Relaxed structures: Fe2Pd5

In Fe2Pd5, one Fe atom in 8 was replaced by Al or Mn. All runs used one cell of 28 atoms, in which the atoms and the lattice relaxed.

Fe2Pd5 (P-1), spin-polarized, relaxed in r2SCAN:
{"group": "P-1", "cell": {"a": 4.649, "b": 6.557, "c": 7.093, "alpha": 94.36, "beta": 90.03, "gamma": 110.75}, "sites": [["Fe", "2i", 0.1078, 0.8411, 0.8952], ["Fe", "2i", 0.2673, 0.1592, 0.6051], ["Pd", "2i", 0.0447, 0.4303, 0.8218], ["Pd", "2i", 0.1873, 0.7412, 0.5432], ["Pd", "2i", 0.2885, 0.9999, 0.25], ["Pd", "2i", 0.3856, 0.4302, 0.3218], ["Pd", "2i", 0.4462, 0.2587, 0.9569]]}

Fe2Pd5 (P-1), spin-polarized, relaxed in PBEsol:
{"group": "P-1", "cell": {"a": 4.643, "b": 6.453, "c": 6.996, "alpha": 86.12, "beta": 90.0, "gamma": 68.94}, "sites": [["Fe", "2i", 0.0991, 0.1529, 0.3948], ["Fe", "2i", 0.2522, 0.847, 0.1052], ["Pd", "2i", 0.048, 0.5709, 0.3224], ["Pd", "2i", 0.1904, 0.265, 0.0417], ["Pd", "2i", 0.3034, 0, 0.7501], ["Pd", "2i", 0.3812, 0.5709, 0.8223], ["Pd", "2i", 0.4555, 0.7351, 0.4583]]}

Al substituting for Fe in Fe2Pd5 (P-1), 1 in 8, spin-polarized, relaxed in r2SCAN:
28
Lattice="6.1392 -2.3123 -0.0283 -0.5605 4.6458 7.0944 -0.5705 -4.6293 7.0827" pbc="T T T"
Pd 3.398 -1.521 1.253
Fe 4.925 -3.202 2.765
Pd 1.328 -1.445 3.224
Pd 4.262 -0.86 3.847
Al 0.648 0.875 4.276
Pd 3.103 -3.116 4.791
Pd 3.103 1.537 4.791
Pd 5.71 -3.604 5.287
Pd 5.713 1.001 5.285
Pd 2.187 -0.796 5.812
Fe 4.661 -6.061 6.319
Fe 4.645 -1.43 6.351
Pd 1.037 -3.158 6.768
Pd 1.039 1.46 6.768
Pd 3.962 -3.773 7.372
Pd 3.962 0.875 7.368
Fe 0.35 -0.879 7.835
Fe 0.361 3.762 7.82
Pd 2.832 -1.498 8.34
Pd 5.432 -0.957 8.836
Pd -0.71 -3.314 8.864
Pd 1.908 -3.828 9.336
Pd 1.891 0.813 9.363
Fe 4.374 -3.165 9.855
Pd 0.762 -1.449 10.317
Pd 3.692 -0.837 10.929
Fe 0.074 0.897 11.375
Pd 1.606 -0.782 12.908

Al substituting for Fe in Fe2Pd5 (P-1), 1 in 8, spin-polarized, relaxed in PBEsol:
28
Lattice="6.0337 -2.3153 0.002 -0.5208 4.6397 6.997 -0.5245 -4.6312 6.991" pbc="T T T"
Fe 0.872 -0.822 0.725
Pd 3.352 -1.546 1.248
Fe 4.88 -3.155 2.744
Pd 1.353 -1.482 3.201
Pd 4.168 -0.838 3.805
Al 0.631 0.84 4.236
Pd 3.078 -3.096 4.74
Pd 3.095 1.553 4.738
Pd 5.633 -3.69 5.248
Pd -0.39 3.241 5.248
Pd 2.17 -0.778 5.755
Fe 4.624 -1.496 6.292
Pd 1.091 -3.132 6.696
Pd 1.092 1.493 6.701
Pd 3.892 -3.81 7.286
Pd 3.887 0.833 7.281
Fe 0.344 -0.823 7.735
Pd 2.825 -1.53 8.242
Pd -0.654 -3.244 8.74
Pd 5.376 -0.898 8.745
Pd 1.914 -3.86 9.232
Pd 1.89 0.783 9.253
Fe 4.387 -3.118 9.749
Pd 0.838 -1.482 10.198
Pd 3.638 -0.81 10.79
Fe 0.083 0.828 11.227
Pd 1.636 -0.769 12.751
Fe 4.129 -1.486 13.254

Al substituting for Fe in Fe2Pd5 (P-1), 1 in 8, spin-polarized, relaxed in HSE06:
28
Lattice="6.1955 -2.2921 -0.0608 -0.5817 4.6608 7.2225 -0.615 -4.5947 7.1762" pbc="T T T"
Pd 3.426 -1.45 1.275
Fe 4.961 -3.226 2.772
Pd 1.341 -1.372 3.264
Pd 4.309 -0.875 3.907
Al 0.66 0.932 4.331
Pd 3.102 -3.133 4.839
Pd 3.086 1.498 4.861
Pd 5.741 -3.494 5.317
Pd 5.74 1.061 5.352
Pd 2.193 -0.828 5.874
Fe 4.668 -5.962 6.385
Fe 4.667 -1.33 6.435
Pd 1.032 1.432 6.842
Pd 1.015 -3.167 6.851
Pd 3.939 -3.687 7.45
Pd 3.933 0.955 7.468
Fe 0.35 3.722 7.946
Fe 0.335 -0.9 7.95
Pd 2.828 -1.414 8.463
Pd -0.75 -3.302 9.007
Pd -0.74 1.368 9.014
Pd 1.895 -3.731 9.455
Pd 1.882 0.892 9.487
Fe 4.383 -3.152 9.97
Pd 0.73 -1.392 10.481
Pd 3.65 -0.833 11.093
Fe 0.029 0.999 11.552
Pd 1.578 -0.779 13.087

Mn substituting for Fe in Fe2Pd5 (P-1), 1 in 8, spin-polarized, relaxed in r2SCAN:
28
Lattice="6.1358 -2.3335 -0.0108 -0.5561 4.646 7.0757 -0.5508 -4.6738 7.0946" pbc="T T T"
Fe 0.915 -0.867 0.752
Pd 3.395 -1.54 1.248
Fe 4.949 -3.215 2.796
Pd 1.349 -1.501 3.232
Pd 4.192 -0.853 3.828
Mn 0.603 0.866 4.288
Pd 3.128 -3.137 4.808
Pd 3.127 1.537 4.807
Pd 5.717 -3.731 5.318
Pd -0.415 3.299 5.302
Pd 2.19 -0.805 5.829
Fe 4.678 -6.133 6.337
Fe 4.664 -1.48 6.337
Pd 1.07 -3.199 6.784
Pd 1.067 1.475 6.808
Pd 3.964 -3.821 7.386
Pd 3.977 0.836 7.378
Fe 0.361 -0.89 7.816
Pd 2.843 -1.55 8.343
Pd 5.432 -5.662 8.835
Pd -0.693 1.322 8.858
Pd 1.913 -3.88 9.351
Pd 1.926 0.781 9.359
Fe 4.4 -3.229 9.877
Pd 0.797 -1.47 10.299
Pd 3.691 -0.883 10.918
Fe 0.09 0.848 11.369
Pd 1.63 -0.821 12.898

Mn substituting for Fe in Fe2Pd5 (P-1), 1 in 8, spin-polarized, relaxed in PBEsol:
28
Lattice="6.0323 -2.32 0.0076 -0.5158 4.6452 6.9867 -0.5213 -4.649 6.9888" pbc="T T T"
Fe 0.869 -0.813 0.736
Pd 3.353 -1.547 1.244
Fe 4.891 -3.15 2.756
Pd 1.36 -1.507 3.198
Pd 4.131 -0.823 3.789
Mn 0.604 0.834 4.239
Pd 3.091 -3.1 4.742
Pd 3.106 1.558 4.744
Pd -0.384 3.236 5.239
Pd 5.637 -3.744 5.252
Pd 2.166 -0.777 5.755
Fe 4.634 -1.508 6.275
Pd 1.102 -3.147 6.698
Pd 1.108 1.505 6.72
Pd 3.892 -3.822 7.282
Pd 3.897 0.824 7.28
Fe 0.35 -0.822 7.717
Pd 2.833 -1.546 8.236
Pd 5.376 -5.563 8.734
Pd 5.383 -0.917 8.745
Pd 1.907 -3.872 9.23
Pd 1.909 0.776 9.244
Fe 4.39 -3.144 9.753
Pd 0.85 -1.485 10.18
Pd 3.638 -0.827 10.779
Fe 0.094 0.814 11.219
Pd 1.643 -0.78 12.736
Fe 4.135 -1.506 13.247

Mn substituting for Fe in Fe2Pd5 (P-1), 1 in 8, spin-polarized, relaxed in HSE06:
28
Lattice="6.1997 -2.3254 -0.039 -0.59 4.641 7.1995 -0.5887 -4.6568 7.2105" pbc="T T T"
Pd 3.422 -1.482 1.257
Fe 4.992 -3.255 2.824
Pd 1.354 -1.456 3.271
Pd 4.198 -0.88 3.876
Mn 0.607 0.916 4.348
Pd 3.141 -3.165 4.879
Pd 3.13 1.494 4.885
Pd 5.751 -3.684 5.377
Pd 5.752 0.992 5.362
Pd 2.195 -0.845 5.896
Fe 4.689 -6.058 6.428
Fe 4.693 -1.415 6.423
Pd 1.051 -3.229 6.887
Pd 1.061 1.433 6.914
Pd 3.954 -3.766 7.495
Pd 3.967 0.884 7.492
Fe 0.355 -0.934 7.939
Fe 0.35 3.717 7.952
Pd 2.836 -1.493 8.468
Pd 5.447 -5.666 8.959
Pd 5.461 -1.029 8.978
Pd 1.899 -3.811 9.489
Pd 1.92 0.838 9.495
Fe 4.4 -3.261 10.022
Pd 0.762 -1.422 10.464
Pd 3.653 -0.911 11.088
Fe 0.056 0.911 11.558
Pd 1.598 -0.85 13.088
